Relaxed structures: InGaAlN3

In InGaAlN3, one In atom in 6 (site 1 of 2) was replaced by Si, Ge or Hg. All runs used one cell of 36 atoms, in which the atoms and the lattice relaxed.

Si substituting for In (site 1 of 2) in InGaAlN3 (Cm), 1 in 6, relaxed in PBE:
36
Lattice="2.0606 0 -7.5344 -6.0496 -4.9043 0.0104 -6.0496 4.9043 0.0104" pbc="T T T"
Si -0.812 -1.635 -7.076
In -6.851 -0.001 -7.05
In -0.801 1.636 -7.061
Ga -3.529 -3.231 -6.633
Ga -3.529 -0.038 -6.633
Ga -3.654 3.27 -6.628
N -3.745 -1.635 -5.509
N -9.758 0.017 -5.519
N -3.708 1.618 -5.53
N -6.502 3.27 -5.243
N -6.43 -3.261 -4.911
N -6.43 -0.008 -4.911
Al 0.623 0.027 -4.613
Al -5.427 1.608 -4.602
Al -5.429 -1.635 -4.548
Ga -2.268 -1.635 -4.212
Ga -8.303 -0.001 -4.155
Ga -2.254 1.636 -4.165
N -8.524 -1.635 -3.086
N -2.459 -0.011 -3.107
N -8.509 1.646 -3.097
N -4.956 -1.635 -2.71
N -11.025 0.004 -2.714
N -4.976 1.631 -2.725
Al -4.133 3.27 -2.175
Al -4.101 -3.235 -2.141
Al -4.101 -0.034 -2.141
In -6.868 -1.635 -1.725
In -0.839 -0.049 -1.695
In -6.889 1.684 -1.685
N -6.972 -3.282 -0.412
N -6.972 0.012 -0.412
N -4.106 3.27 -0.258
N -7.316 3.27 -0.244
N -3.832 -3.038 -0.136
N -3.832 -0.232 -0.136

Ge substituting for In (site 1 of 2) in InGaAlN3 (Cm), 1 in 6, relaxed in PBE:
36
Lattice="2.0589 0 -7.5615 -6.0755 -4.9196 0.002 -6.0755 4.9196 0.002" pbc="T T T"
Ge -0.829 -1.64 -7.102
In -6.894 -0.009 -7.083
In -0.818 1.649 -7.085
Ga -3.577 -3.255 -6.666
Ga -3.577 -0.025 -6.666
Ga -3.651 3.28 -6.658
N -3.731 1.628 -5.551
N -3.755 -1.64 -5.54
N -9.807 0.012 -5.549
N -6.504 3.28 -5.156
N -6.459 -3.273 -4.94
N -6.459 -0.007 -4.94
Al -5.453 -1.64 -4.577
Al 0.629 0.025 -4.611
Al -5.447 1.614 -4.609
Ga -2.287 -1.64 -4.213
Ga -8.343 -0.003 -4.183
Ga -2.268 1.643 -4.185
N -8.561 -1.64 -3.107
N -2.478 -0.007 -3.121
N -8.554 1.647 -3.119
N -4.98 -1.64 -2.736
N -11.072 0.001 -2.738
N -4.997 1.639 -2.74
Al -4.132 -3.257 -2.171
Al -4.132 -0.023 -2.171
Al -4.15 3.28 -2.183
In -6.897 -1.64 -1.741
In -0.841 -0.027 -1.72
In -6.917 1.667 -1.718
N -7.019 -3.287 -0.422
N -7.019 0.008 -0.422
N -7.252 3.28 -0.31
N -4.104 3.28 -0.26
N -3.914 -3.128 -0.184
N -3.914 -0.152 -0.184
